ScBAlN3 (P3m1)

ScBAlN3 was modelled from ScGaAlN3 (P3m1; itself made from AlN by substitution) by replacing Ga by B.

We optimised the atoms and lattice with plane-wave PBEsol in VASP, keeping the symmetry. We then ran the hybrid PBE0 (PySCF) and r2SCAN (GPAW) on the result. For comparison we relaxed it with the machine-learned potential PET-MAD-S 1.6.

Computing times, on virtual CPUs of a shared server
Method | k-points | One run
PBEsol (VASP) | 9×9×4 | not given
r2SCAN (GPAW) | 9×9×4 | 88 s on 2 CPUs
PBE0 (PySCF) | 5×5×2 | not given
PET-MAD-S 1.6 | n/a | under 1 s on 1 CPU
One run is the wall time to compute the 6-atom cell from scratch, at fixed geometry with those k-points, plus any analysis of its bands, orbitals and charges, which differs between methods.

A machine-learned potential finds that this structure, once disturbed, distorts and gains at least 638 meV per atom. The PBE0 k-mesh misses a band edge, which was reached by a step of 0.37 eV along the PBEsol bands.

The crystal is trigonal (P3m1). Its primitive cell in extended XYZ format, in Å:
6
Lattice="2.8705 0 0 -1.4352 2.4859 0 0 0 6.9614" pbc="T T T"
N 0 0 6.851
N 1.435 0.829 2.202
N 0 1.657 4.924
Al 0 1.657 1.041
Sc 0 0 3.546
B 1.435 0.829 5.801

Sc has 6 N at 2.13 to 2.16 Å; Al has 6 N at 2.02 Å; B has 6 N at 1.88 to 1.96 Å.

Band gap (eV): PBEsol gives 0.27, PBE0 gives 2.19, r2SCAN gives 0.74
Formation energy (eV/atom): PBEsol gives −0.742, PET-MAD-S 1.6 gives −0.723
Volume per atom (Å³): PBEsol gives 8.28, PET-MAD-S 1.6 gives 8.39
Highest TO phonon at Γ (cm⁻¹): PBEsol gives 813, PET-MAD-S 1.6 gives 778

At 0 K, PBEsol finds it unstable, with imaginary vibration at the zone centre (down to 524i cm⁻¹).